Relaxed structures: Bi4CN35

A second C atom was put on N sites at different distances from the first, in C-doped BiN9. All runs used one cell of 40 atoms, in which the atoms and the lattice relaxed.

Bi4CN35 (P1), spin-polarized, relaxed in r2SCAN+D3(BJ):
40
Lattice="-3.882 0.7417 6.3864 1.7132 -5.9829 6.2403 7.3284 6.8088 0.0039" pbc="T T T"
N 2.437 0.121 1.815
N 6.052 4.757 1.931
N 5.647 5.156 2.921
N 4.215 2.377 3.411
N 7.418 2.739 3.6
N 0.97 2.66 3.69
N 0.538 1.63 4.139
N 7.031 1.692 4.053
N 3.849 2.829 4.392
N 0.109 0.656 4.553
N 3.128 -0.018 4.969
N 4.061 6.81 5.037
Bi 0.522 -2.222 5.069
Bi 1.378 4.542 5.107
N 2.516 -3.494 5.307
N 3.888 -0.727 5.434
N 3.418 3.318 5.409
N 4.805 6.111 5.538
N 4.679 -1.498 5.927
N -1.743 -1.461 6.062
N 6.914 3.072 6.589
N 0.478 3.003 6.702
N 0.361 -4.514 7.101
N 1.783 -1.743 7.228
N 1.279 2.256 7.214
N 2.633 5.071 7.289
Bi 3.817 -3.007 7.503
N 1.102 -5.226 7.588
Bi 4.658 3.832 7.569
N 2.061 1.573 7.685
N 5.042 0.941 8.006
N 1.325 -1.285 8.248
N 4.623 -0.035 8.477
N -1.876 -0.111 8.615
C 4.19 -1.094 8.972
N -2.303 -1.148 9.053
N 0.928 -0.859 9.23
N -0.562 -3.605 9.66
N -0.936 -3.192 10.656
N 2.755 1.449 10.865

Bi4CN35 (P1), spin-polarized, relaxed in rVV10:
40
Lattice="-3.9445 0.7771 6.4421 1.6461 -5.9098 6.1954 7.4131 6.8459 0.0171" pbc="T T T"
N 2.464 0.183 1.766
N 6.073 4.806 1.933
N 1.996 -0.78 2.204
N 5.676 5.197 2.948
N 4.243 2.434 3.418
N 7.475 2.759 3.58
N 0.984 2.66 3.708
N 7.058 1.721 4.044
N 0.526 1.636 4.167
N 3.89 2.879 4.426
N 6.622 0.744 4.493
N 0.063 0.667 4.603
N 3.071 0.085 4.927
N 4.042 6.891 5.045
Bi 0.442 -2.109 5.051
Bi 1.347 4.657 5.137
N 2.511 -3.445 5.298
N 3.865 -0.611 5.392
N 3.459 3.362 5.458
N 4.822 6.213 5.553
N 4.679 -1.372 5.894
N -1.785 -1.378 6.079
N 6.916 3.135 6.601
N 0.437 3.027 6.757
N 0.302 -4.476 7.109
N 1.696 -1.626 7.205
N 1.259 2.29 7.278
N 2.595 5.163 7.334
Bi 3.81 -2.955 7.51
N 1.073 -5.178 7.598
Bi 4.696 3.865 7.63
N 2.07 1.618 7.75
N 5.05 1.074 7.954
N 1.233 -1.184 8.242
N 4.599 0.108 8.455
C 4.137 -0.942 8.959
N -2.405 -1.031 9.099
N 0.847 -0.776 9.253
N -0.648 -3.502 9.663
N -1.008 -3.099 10.688

Bi2CN17 (P1), close pair, spin-polarized, relaxed in r2SCAN+D3(BJ):
40
Lattice="-3.9083 0.7842 6.3422 1.7163 -6.0624 6.1664 7.2627 6.8483 -0.027" pbc="T T T"
N 2.381 0.132 1.792
N 5.971 4.749 1.842
N 1.973 -0.853 2.206
N 5.589 5.154 2.838
N 4.164 2.385 3.354
N 7.363 2.707 3.509
N 0.928 2.661 3.622
N 6.996 1.655 3.967
N 0.539 1.605 4.05
N 3.795 2.822 4.341
N 0.148 0.614 4.46
Bi 0.492 -2.262 4.99
N 3.217 0.006 4.96
N 4.063 6.923 5.023
Bi 1.295 4.55 5.102
N 2.516 -3.527 5.269
N 3.961 -0.732 5.404
N 3.36 3.298 5.361
N 4.794 6.181 5.479
N 4.723 -1.539 5.891
N -1.705 -1.474 5.994
N 6.805 3.065 6.478
N 0.362 3.031 6.587
N 0.299 -4.584 7.015
N 1.123 2.226 7.084
N 1.736 -1.789 7.154
N 2.526 5.094 7.16
N 1.026 -5.317 7.49
Bi 3.753 -3.055 7.476
Bi 4.63 3.817 7.472
N 1.837 1.48 7.559
N 4.875 1.198 7.978
N 1.276 -1.321 8.169
C 4.555 0.132 8.384
C 4.19 -1.089 8.793
N -2.337 -1.116 8.981
N 0.879 -0.885 9.145
N -0.553 -3.589 9.591
N -0.943 -3.182 10.585
N 2.717 1.446 10.735

Bi2CN17 (P1), middle pair, spin-polarized, relaxed in r2SCAN+D3(BJ):
40
Lattice="-3.9425 0.8031 6.3508 1.6495 -6.0118 6.0997 7.2847 6.8674 -0.0334" pbc="T T T"
N 2.376 0.184 1.747
N 5.974 4.786 1.832
N 1.955 -0.791 2.179
N 5.618 5.201 2.837
N 4.162 2.458 3.358
N 7.364 2.736 3.467
N 0.937 2.674 3.625
N 6.976 1.695 3.931
N 0.538 1.625 4.056
N 3.791 2.877 4.352
N 0.134 0.639 4.47
Bi 0.406 -2.195 4.931
N 3.176 0.072 4.9
N 4.028 6.955 4.987
Bi 1.257 4.586 5.119
N 2.483 -3.497 5.225
N 3.911 -0.678 5.338
N 3.35 3.334 5.379
N 4.781 6.231 5.439
N 4.666 -1.493 5.821
N -1.727 -1.427 5.963
N 6.77 3.122 6.424
N 0.318 3.049 6.585
N 0.253 -4.535 6.966
N 1.671 -1.739 7.08
N 1.076 2.245 7.089
N 2.475 5.141 7.158
N 0.994 -5.257 7.437
Bi 3.695 -3.033 7.368
Bi 4.632 3.836 7.454
N 1.789 1.501 7.565
C 4.77 1.23 7.894
N 1.212 -1.285 8.1
N 4.441 0.144 8.318
C 4.115 -0.996 8.736
N -2.395 -1.024 8.971
N 0.819 -0.861 9.084
N -0.642 -3.53 9.544
N -1.014 -3.128 10.548
N 2.64 1.516 10.717

Bi2CN17 (P1), middle pair, spin-polarized, relaxed in rVV10:
40
Lattice="-4.0243 0.8291 6.4139 1.5827 -5.96 6.0664 7.4015 6.9208 -0.0335" pbc="T T T"
N 2.427 0.246 1.697
N 6.037 4.858 1.827
N 1.96 -0.717 2.155
N 1.518 -1.743 2.609
N 5.688 5.255 2.86
N 4.204 2.52 3.362
N 7.448 2.757 3.427
N 0.946 2.665 3.653
N 0.514 1.626 4.098
N 3.836 2.935 4.378
N 0.069 0.648 4.535
Bi 0.315 -2.099 4.914
N 3.11 0.163 4.862
N 4.04 7.066 5.009
Bi 1.22 4.695 5.13
N 2.477 -3.464 5.207
N 3.877 -0.572 5.307
N 3.387 3.391 5.413
N 4.821 6.35 5.46
N 4.659 -1.371 5.805
N -1.783 -1.353 5.995
N 6.803 3.174 6.413
N 0.273 3.083 6.646
N 0.199 -4.516 6.97
N 1.585 -1.651 7.061
N 1.054 2.285 7.155
N 2.459 5.259 7.198
N 0.973 -5.22 7.45
Bi 3.697 -3.013 7.367
Bi 4.682 3.882 7.51
N 1.802 1.55 7.626
C 4.793 1.318 7.9
N 1.127 -1.207 8.097
N 4.427 0.239 8.341
C 4.062 -0.888 8.777
N 0.75 -0.795 9.111
N -0.73 -3.444 9.548
N 3.01 2.547 10.309
N -1.096 -3.055 10.578
N 2.585 1.566 10.761

Bi2CN17 (P1), far pair, spin-polarized, relaxed in r2SCAN+D3(BJ):
40
Lattice="-3.8858 0.7216 6.4101 1.7091 -6.0567 6.2878 7.3329 6.8669 -0.0255" pbc="T T T"
N 2.407 0.089 1.817
N 6.091 4.8 1.952
N 5.685 5.194 2.946
N 4.2 2.378 3.414
N 7.427 2.754 3.579
C 0.926 2.657 3.668
N 7.034 1.706 4.027
N 0.504 1.594 4.17
N 3.813 2.835 4.387
N 0.096 0.61 4.631
N 3.058 -0.08 4.978
N 4.094 6.854 5.046
Bi 0.517 -2.309 5.097
Bi 1.337 4.583 5.087
N 2.497 -3.575 5.346
N 3.841 -0.776 5.432
N 3.372 3.328 5.396
N 4.812 6.126 5.543
N 4.646 -1.532 5.92
N -1.759 -1.531 6.087
N 6.914 3.062 6.585
N 0.51 3.062 6.752
N 0.343 -4.594 7.13
N 1.316 2.308 7.241
N 1.784 -1.796 7.276
N 2.658 5.106 7.327
N 1.062 -5.322 7.626
Bi 3.818 -3.052 7.586
Bi 4.639 3.84 7.575
N 2.101 1.614 7.695
N 5.061 0.921 8.042
N 1.343 -1.302 8.286
N 4.652 -0.063 8.503
N -1.878 -0.174 8.645
C 4.23 -1.125 9.004
N -2.271 -1.223 9.093
N 0.957 -0.844 9.258
N -0.528 -3.661 9.727
N -0.935 -3.268 10.721
N 2.749 1.443 10.855

Bi2CN17 (P1), far pair, spin-polarized, relaxed in rVV10:
40
Lattice="-3.9402 0.7588 6.4617 1.636 -5.9626 6.2339 7.4212 6.9015 0.0015" pbc="T T T"
N 6.112 4.849 1.959
N 5.72 5.238 2.98
N 4.245 2.436 3.427
N 7.493 2.788 3.571
C 0.946 2.654 3.71
N 7.061 1.752 4.035
N 0.483 1.607 4.221
N 3.869 2.883 4.427
N 6.615 0.781 4.482
N 0.032 0.636 4.712
N 2.995 0.044 4.934
Bi 0.436 -2.184 5.062
Bi 1.318 4.68 5.112
N 4.071 6.941 5.06
N 2.497 -3.498 5.326
N 3.811 -0.639 5.387
N 3.423 3.367 5.452
N 4.826 6.231 5.561
N 4.639 -1.382 5.885
N -1.805 -1.442 6.091
N 6.922 3.14 6.606
N 0.478 3.08 6.812
N 0.291 -4.534 7.135
N 1.693 -1.67 7.245
N 1.305 2.337 7.31
N 2.62 5.196 7.372
N 1.045 -5.244 7.637
Bi 3.799 -2.982 7.584
Bi 4.681 3.882 7.635
N 2.121 1.654 7.763
N 5.085 1.062 7.985
N -1.499 0.917 8.215
N 1.248 -1.185 8.27
N 4.635 0.091 8.476
N -1.944 -0.055 8.661
C 4.172 -0.957 8.987
N -2.374 -1.091 9.126
N 0.873 -0.737 9.269
N -0.603 -3.54 9.718
N -0.994 -3.151 10.738
